Relaxed structures: SiC

One point defect at a time was put into SiC: Si vacancy; C vacancy. The perfect cell has 48 atoms. Its lattice was held, and the atoms relaxed.

A neutral Si vacancy in SiC (P63/mmc), 48-atom cell, relaxed in PBE (VASP):
{"group": "R-3", "cell": {"a": 9.948, "c": 14.264}, "sites": [["C", "18f", 0.0002, 0.8246, 0.0862], ["C", "18f", 0.0003, 0.1696, 0.2507], ["C", "18f", 0.0004, 0.3355, 0.749], ["C", "18f", 0.0005, 0.834, 0.4167], ["Si", "3b", 0, 0, 0.5], ["Si", "6c", 0, 0, 0.1288], ["Si", "6c", 0, 0, 0.3193], ["Si", "9d", 0, 0.5, 0.5], ["Si", "9e", 0, 0.5, 0], ["Si", "18f", 0.001, 0.4976, 0.1658], ["Si", "18f", 0.0065, 0.5026, 0.667]]}

A neutral C vacancy in SiC (P63/mmc), 48-atom cell, relaxed in PBE (VASP):
{"group": "R32", "cell": {"a": 9.948, "c": 14.264}, "sites": [["C", "6c", 0, 0, 0.1666], ["C", "9d", 0, 0.1666, 0], ["C", "9d", 0, 0.667, 0], ["C", "9e", 0, 0.4996, 0.5], ["C", "18f", 0.0002, 0.165, 0.6646], ["C", "18f", 0.0024, 0.5007, 0.1663], ["Si", "18f", 0.0003, 0.3355, 0.75], ["Si", "18f", 0.0006, 0.8349, 0.751], ["Si", "18f", 0.0006, 0.8289, 0.4141], ["Si", "18f", 0.0014, 0.8342, 0.9174]]}
